Relaxed structures from a DFT study of vanadium (V, which isn't a vacancy) on Ga's site in GaP (F-43m)

They can include metastable forms and reference structures, such as a clean host or a free molecule. Learned potentials proposed many of the starting structures, and made any amorphous part.

A periodic cell (Ga26P27V, net moment 2 μB), relaxed in DD-RSH-CAM:
54
Lattice="-8.178 0 8.178 0 8.178 8.178 -8.178 8.178 0" pbc="T T T"
Ga -2.719 2.723 0.003
Ga -2.734 0.017 2.729
Ga -5.459 2.734 2.723
Ga -8.18 5.441 2.744
Ga -2.731 5.458 2.728
P -4.086 4.086 4.09
P -6.815 6.823 4.088
P -9.541 9.544 4.092
Ga -5.449 0.018 5.446
Ga -5.452 5.456 5.446
Ga -8.179 2.723 5.461
Ga -8.181 8.178 5.454
Ga -10.899 10.908 5.458
P -6.812 4.096 6.811
P -9.543 6.81 6.814
P -4.091 6.819 6.809
P -12.263 9.543 6.817
P -6.811 9.539 6.814
P -9.537 12.274 6.821
Ga -5.459 2.725 8.173
Ga -13.614 5.441 8.18
Ga -8.18 5.449 8.178
Ga -2.745 5.445 8.175
Ga -10.902 8.178 8.177
Ga -5.452 8.175 8.18
Ga -8.18 10.899 8.175
V -8.17 16.28 8.185
P -9.546 4.095 9.546
P -12.268 6.823 9.542
P -6.815 6.81 9.542
P -15 9.545 9.533
P -9.542 9.541 9.545
P -4.097 9.548 9.541
P -12.277 12.257 9.539
P -6.824 12.27 9.535
P -9.572 14.966 9.569
Ga -8.182 2.725 10.897
Ga -5.451 5.453 10.905
Ga -13.629 8.196 10.905
Ga -8.178 8.175 10.904
Ga -10.906 10.905 10.905
P -9.545 6.819 12.269
P -12.266 9.546 12.27
P -6.818 9.546 12.262
P -14.995 12.259 12.257
P -9.54 12.255 12.277
P -12.267 15.004 12.268
Ga -8.18 5.444 13.614
Ga -10.902 8.196 13.634
Ga -13.631 10.906 13.629
Ga -10.906 13.628 13.629
P -9.529 9.539 15.008
P -12.257 12.255 14.996
P -14.963 14.966 14.965
